Relaxed structures: TiCo8

A uniaxial stress strained TiCo8 along [001]. Positive strain is tensile. The atoms and the rest of the lattice relaxed, so that the only stress is the imposed one.

TiCo8 (I4/mmm), -0.8% uniaxial strain along [001], spin-polarized, relaxed in PBEsol (VASP):
{"group": "I4/mmm", "cell": {"a": 7.459, "c": 3.468}, "sites": [["Co", "8h", 0.1734, 0.1734, 0.5], ["Co", "8i", 0, 0.3395, 0], ["Ti", "2a", 0, 0, 0]]}

TiCo8 (I4/mmm), -1.6% uniaxial strain along [001], spin-polarized, relaxed in PBEsol (VASP):
{"group": "I4/mmm", "cell": {"a": 7.483, "c": 3.44}, "sites": [["Co", "8h", 0.1733, 0.1733, 0.5], ["Co", "8i", 0, 0.3394, 0], ["Ti", "2a", 0, 0, 0]]}

TiCo8 (I4/mmm), -2.4% uniaxial strain along [001], spin-polarized, relaxed in PBEsol (VASP):
{"group": "I4/mmm", "cell": {"a": 7.507, "c": 3.412}, "sites": [["Co", "8h", 0.1732, 0.1732, 0.5], ["Co", "8i", 0, 0.3394, 0], ["Ti", "2a", 0, 0, 0]]}

TiCo8 (I4/mmm), -2.4% uniaxial strain along [001], other dimensions held, spin-polarized, relaxed in PBEsol (VASP):
{"group": "I4/mmm", "cell": {"a": 7.436, "c": 3.412}, "sites": [["Co", "8h", 0.173, 0.173, 0.5], ["Co", "8i", 0, 0.3392, 0], ["Ti", "2a", 0, 0, 0]]}
